Relaxed structures: Co2ZrSi2

A uniaxial stress strained Co2ZrSi2 along [100]. Positive strain is tensile. The atoms and the rest of the lattice relaxed, so that the only stress is the imposed one.

Co2ZrSi2 (I4/mmm), relaxed in LDA (Quantum ESPRESSO):
{"group": "I4/mmm", "cell": {"a": 3.673, "c": 9.5}, "sites": [["Co", "4d", 0, 0.5, 0.25], ["Si", "4e", 0, 0, 0.3774], ["Zr", "2a", 0, 0, 0]]}

Co2ZrSi2 (I4/mmm), relaxed in mBEEF (VASP):
{"group": "I4/mmm", "cell": {"a": 3.701, "c": 9.515}, "sites": [["Co", "4d", 0, 0.5, 0.25], ["Si", "4e", 0, 0, 0.3775], ["Zr", "2a", 0, 0, 0]]}

Co2ZrSi2 (I4/mmm), -1% uniaxial strain along [100], relaxed in r2SCAN (VASP):
{"group": "Immm", "cell": {"a": 3.682, "b": 3.73, "c": 9.625}, "sites": [["Co", "4j", 0, 0.5, 0.2509], ["Si", "4i", 0, 0, 0.3776], ["Zr", "2a", 0, 0, 0]]}

Co2ZrSi2 (I4/mmm), -1% uniaxial strain along [100], relaxed in PBEsol (VASP):
{"group": "Immm", "cell": {"a": 3.668, "b": 3.716, "c": 9.61}, "sites": [["Co", "4j", 0, 0.5, 0.251], ["Si", "4i", 0, 0, 0.378], ["Zr", "2a", 0, 0, 0]]}

Co2ZrSi2 (I4/mmm), -1% uniaxial strain along [100], relaxed in mBEEF (VASP):
{"group": "Immm", "cell": {"a": 3.663, "b": 3.711, "c": 9.537}, "sites": [["Co", "4j", 0, 0.5, 0.2509], ["Si", "4i", 0, 0, 0.3776], ["Zr", "2a", 0, 0, 0]]}

Co2ZrSi2 (I4/mmm), -2% uniaxial strain along [100], relaxed in r2SCAN (VASP):
{"group": "Immm", "cell": {"a": 3.645, "b": 3.742, "c": 9.65}, "sites": [["Co", "4j", 0, 0.5, 0.2519], ["Si", "4i", 0, 0, 0.3778], ["Zr", "2a", 0, 0, 0]]}

Co2ZrSi2 (I4/mmm), -2% uniaxial strain along [100], relaxed in PBEsol (VASP):
{"group": "Immm", "cell": {"a": 3.63, "b": 3.728, "c": 9.636}, "sites": [["Co", "4j", 0, 0.5, 0.252], ["Si", "4i", 0, 0, 0.3783], ["Zr", "2a", 0, 0, 0]]}

Co2ZrSi2 (I4/mmm), -2% uniaxial strain along [100], relaxed in mBEEF (VASP):
{"group": "Immm", "cell": {"a": 3.626, "b": 3.722, "c": 9.56}, "sites": [["Co", "4j", 0, 0.5, 0.2518], ["Si", "4i", 0, 0, 0.3778], ["Zr", "2a", 0, 0, 0]]}

Co2ZrSi2 (I4/mmm), -3% uniaxial strain along [100], relaxed in r2SCAN (VASP):
{"group": "Immm", "cell": {"a": 3.608, "b": 3.754, "c": 9.675}, "sites": [["Co", "4j", 0, 0.5, 0.2529], ["Si", "4i", 0, 0, 0.378], ["Zr", "2a", 0, 0, 0]]}

Co2ZrSi2 (I4/mmm), -3% uniaxial strain along [100], relaxed in PBEsol (VASP):
{"group": "Immm", "cell": {"a": 3.593, "b": 3.741, "c": 9.663}, "sites": [["Co", "4j", 0, 0.5, 0.253], ["Si", "4i", 0, 0, 0.3785], ["Zr", "2a", 0, 0, 0]]}

Co2ZrSi2 (I4/mmm), -3% uniaxial strain along [100], relaxed in LDA (Quantum ESPRESSO):
{"group": "Immm", "cell": {"a": 3.563, "b": 3.709, "c": 9.579}, "sites": [["Co", "4j", 0, 0.5, 0.253], ["Si", "4i", 0, 0, 0.3782], ["Zr", "2a", 0, 0, 0]]}

Co2ZrSi2 (I4/mmm), -3% uniaxial strain along [100], relaxed in mBEEF (VASP):
{"group": "Immm", "cell": {"a": 3.589, "b": 3.734, "c": 9.585}, "sites": [["Co", "4j", 0, 0.5, 0.2529], ["Si", "4i", 0, 0, 0.378], ["Zr", "2a", 0, 0, 0]]}

Co2ZrSi2 (I4/mmm), -3% uniaxial strain along [100], other dimensions held, relaxed in r2SCAN (VASP):
{"group": "Immm", "cell": {"a": 3.608, "b": 3.719, "c": 9.601}, "sites": [["Co", "4j", 0, 0.5, 0.2523], ["Si", "4i", 0, 0, 0.3782], ["Zr", "2a", 0, 0, 0]]}

Co2ZrSi2 (I4/mmm), -3% uniaxial strain along [100], other dimensions held, relaxed in PBEsol (VASP):
{"group": "Immm", "cell": {"a": 3.593, "b": 3.705, "c": 9.584}, "sites": [["Co", "4j", 0, 0.5, 0.2523], ["Si", "4i", 0, 0, 0.3787], ["Zr", "2a", 0, 0, 0]]}

Co2ZrSi2 (I4/mmm), -3% uniaxial strain along [100], other dimensions held, relaxed in mBEEF (VASP):
{"group": "Immm", "cell": {"a": 3.589, "b": 3.7, "c": 9.515}, "sites": [["Co", "4j", 0, 0.5, 0.2522], ["Si", "4i", 0, 0, 0.3782], ["Zr", "2a", 0, 0, 0]]}
